Relaxed structures: InGaSe2

One point defect at a time was put into InGaSe2: Ga vacancy (site 2 of 2); Se vacancy (site 2 of 4); Se vacancy (site 4 of 4). The perfect cell has 32 atoms. Its lattice was held, and the atoms relaxed.

A neutral Ga vacancy (site 2 of 2) in InGaSe2 (P3m1), 32-atom cell, spin-polarized, relaxed in r2SCAN+D3(BJ) (VASP):
{"group": "P3m1", "cell": {"a": 7.762, "c": 16.529}, "sites": [["Ga", "1b", "1/3", "2/3", 0.589], ["Ga", "3d", 0.3329, 0.1665, 0.5888], ["Ga", "3d", 0.5003, 0.0005, 0.9162], ["In", "1a", 0, 0, 0.0046], ["In", "1b", "1/3", "2/3", 0.4306], ["In", "3d", 0.333, 0.1665, 0.4298], ["In", "3d", 0.5045, 0.009, 0.0748], ["Se", "1a", 0, 0, 0.348], ["Se", "1a", 0, 0, 0.6564], ["Se", "1c", "2/3", "1/3", 0.1619], ["Se", "1c", "2/3", "1/3", 0.8488], ["Se", "3d", 0.0004, 0.5002, 0.6562], ["Se", "3d", 0.001, 0.5005, 0.3486], ["Se", "3d", 0.1463, 0.2926, 0.1283], ["Se", "3d", 0.1545, 0.309, 0.8729]]}

A neutral Ga vacancy (site 2 of 2) in InGaSe2 (P3m1), 32-atom cell, spin-polarized, relaxed in rev-vdW-DF2 (VASP):
{"group": "P3m1", "cell": {"a": 7.835, "c": 16.429}, "sites": [["Ga", "1b", "1/3", "2/3", 0.59], ["Ga", "3d", 0.0011, 0.5005, 0.9153], ["Ga", "3d", 0.3329, 0.1665, 0.5896], ["In", "1a", 0, 0, 0.0048], ["In", "1b", "1/3", "2/3", 0.4293], ["In", "3d", 0.3331, 0.1665, 0.428], ["In", "3d", 0.5036, 0.0071, 0.0766], ["Se", "1a", 0, 0, 0.3445], ["Se", "1a", 0, 0, 0.6591], ["Se", "1c", "2/3", "1/3", 0.1645], ["Se", "1c", "2/3", "1/3", 0.8469], ["Se", "3d", 0.0004, 0.5002, 0.6589], ["Se", "3d", 0.0015, 0.5008, 0.3452], ["Se", "3d", 0.1458, 0.2917, 0.1322], ["Se", "3d", 0.1541, 0.3082, 0.8699]]}

A neutral Se vacancy (site 2 of 4) in InGaSe2 (P3m1), 32-atom cell, relaxed in r2SCAN+D3(BJ) (VASP):
{"group": "P3m1", "cell": {"a": 7.762, "c": 16.529}, "sites": [["Ga", "1a", 0, 0, 0.582], ["Ga", "1c", "2/3", "1/3", 0.9175], ["Ga", "3d", 0.1698, 0.3395, 0.9166], ["Ga", "3d", 0.5, 0, 0.5842], ["In", "1a", 0, 0, 0.4231], ["In", "1c", "2/3", "1/3", 0.075], ["In", "3d", 0.1854, 0.3709, 0.0767], ["In", "3d", 0.5001, 0.0003, 0.4261], ["Se", "1b", "1/3", "2/3", 0.8443], ["Se", "1c", "2/3", "1/3", 0.3449], ["Se", "1c", "2/3", "1/3", 0.6513], ["Se", "3d", 0.1659, 0.3318, 0.6505], ["Se", "3d", 0.1682, 0.3364, 0.3437], ["Se", "3d", 0.3288, 0.1644, 0.1525], ["Se", "3d", 0.3329, 0.1665, 0.8513]]}

A neutral Se vacancy (site 2 of 4) in InGaSe2 (P3m1), 32-atom cell, relaxed in rev-vdW-DF2 (VASP):
{"group": "P3m1", "cell": {"a": 7.835, "c": 16.429}, "sites": [["Ga", "1b", "1/3", "2/3", 0.9171], ["Ga", "1c", "2/3", "1/3", 0.5819], ["Ga", "3d", 0.1667, 0.3334, 0.5847], ["Ga", "3d", 0.3267, 0.1633, 0.9165], ["In", "1b", "1/3", "2/3", 0.0769], ["In", "1c", "2/3", "1/3", 0.4204], ["In", "3d", 0.1669, 0.3337, 0.4244], ["In", "3d", 0.2955, 0.1478, 0.0792], ["Se", "1a", 0, 0, 0.8418], ["Se", "1b", "1/3", "2/3", 0.3414], ["Se", "1b", "1/3", "2/3", 0.6539], ["Se", "3d", 0.3291, 0.1646, 0.3398], ["Se", "3d", 0.335, 0.1675, 0.6528], ["Se", "3d", 0.5002, 0.0004, 0.8493], ["Se", "3d", 0.5021, 0.0042, 0.1565]]}

A neutral Se vacancy (site 4 of 4) in InGaSe2 (P3m1), 32-atom cell, relaxed in r2SCAN+D3(BJ) (VASP):
{"group": "P3m1", "cell": {"a": 7.762, "c": 16.529}, "sites": [["Ga", "1a", 0, 0, 0.9151], ["Ga", "1b", "1/3", "2/3", 0.5828], ["Ga", "3d", 0.0011, 0.5006, 0.9168], ["Ga", "3d", 0.3273, 0.1637, 0.5833], ["In", "1a", 0, 0, 0.0732], ["In", "1b", "1/3", "2/3", 0.4252], ["In", "3d", 0.0012, 0.5006, 0.0752], ["In", "3d", 0.296, 0.148, 0.4232], ["Se", "1a", 0, 0, 0.6553], ["Se", "1c", "2/3", "1/3", 0.1552], ["Se", "1c", "2/3", "1/3", 0.8504], ["Se", "3d", 0.1655, 0.331, 0.1564], ["Se", "3d", 0.1671, 0.3342, 0.8489], ["Se", "3d", 0.5003, 0.0007, 0.6487], ["Se", "3d", 0.5021, 0.0042, 0.3475]]}

A neutral Se vacancy (site 4 of 4) in InGaSe2 (P3m1), 32-atom cell, relaxed in rev-vdW-DF2 (VASP):
{"group": "P3m1", "cell": {"a": 7.835, "c": 16.429}, "sites": [["Ga", "1a", 0, 0, 0.9142], ["Ga", "1b", "1/3", "2/3", 0.5835], ["Ga", "3d", 0.0017, 0.5008, 0.9161], ["Ga", "3d", 0.3272, 0.1636, 0.5838], ["In", "1a", 0, 0, 0.0745], ["In", "1b", "1/3", "2/3", 0.4237], ["In", "3d", 0.0019, 0.5009, 0.0768], ["In", "3d", 0.2959, 0.1479, 0.4211], ["Se", "1a", 0, 0, 0.6579], ["Se", "1c", "2/3", "1/3", 0.158], ["Se", "1c", "2/3", "1/3", 0.8482], ["Se", "3d", 0.1652, 0.3304, 0.1599], ["Se", "3d", 0.1672, 0.3343, 0.8461], ["Se", "3d", 0.5004, 0.0008, 0.6512], ["Se", "3d", 0.5018, 0.0036, 0.3439]]}
